Relaxed structures: Ti5ZnGa2

In Ti5ZnGa2, every Ga atom was replaced by Si, Cd or Pb. Each began in the structure of Ti5ZnGa2, and the atoms and the lattice relaxed within its symmetry.

Ti5ZnSi2 (I4/mmm), relaxed in PBEsol (Quantum ESPRESSO):
{"group": "I4/mmm", "cell": {"a": 3.866, "c": 15.826}, "sites": [["Si", "4e", 0, 0, 0.2487], ["Ti", "2a", 0, 0, 0], ["Ti", "8g", 0, 0.5, 0.1321], ["Zn", "2b", 0, 0, 0.5]]}

Ti5ZnCd2 (I4/mmm), relaxed in PBEsol (Quantum ESPRESSO):
{"group": "I4/mmm", "cell": {"a": 3.936, "c": 17.212}, "sites": [["Cd", "4e", 0, 0, 0.2518], ["Ti", "2a", 0, 0, 0], ["Ti", "8g", 0, 0.5, 0.1149], ["Zn", "2b", 0, 0, 0.5]]}

Ti5ZnPb2 (I4/mmm), relaxed in PBEsol (Quantum ESPRESSO):
{"group": "I4/mmm", "cell": {"a": 4.218, "c": 16.246}, "sites": [["Pb", "4e", 0, 0, 0.2485], ["Ti", "2a", 0, 0, 0], ["Ti", "8g", 0, 0.5, 0.1118], ["Zn", "2b", 0, 0, 0.5]]}

Ti5ZnPb2 (I4/mmm), held on the lattice of Ti5ZnGa2, relaxed in r2SCAN (VASP):
{"group": "I4/mmm", "cell": {"a": 4.0, "c": 15.807}, "sites": [["Pb", "4e", 0, 0, 0.249], ["Ti", "2a", 0, 0, 0], ["Ti", "8g", 0, 0.5, 0.1136], ["Zn", "2b", 0, 0, 0.5]]}

Ti5ZnPb2 (I4/mmm), held on the lattice of Ti5ZnGa2, relaxed in PBEsol (Quantum ESPRESSO):
{"group": "I4/mmm", "cell": {"a": 3.968, "c": 15.604}, "sites": [["Pb", "4e", 0, 0, 0.2488], ["Ti", "2a", 0, 0, 0], ["Ti", "8g", 0, 0.5, 0.1133], ["Zn", "2b", 0, 0, 0.5]]}
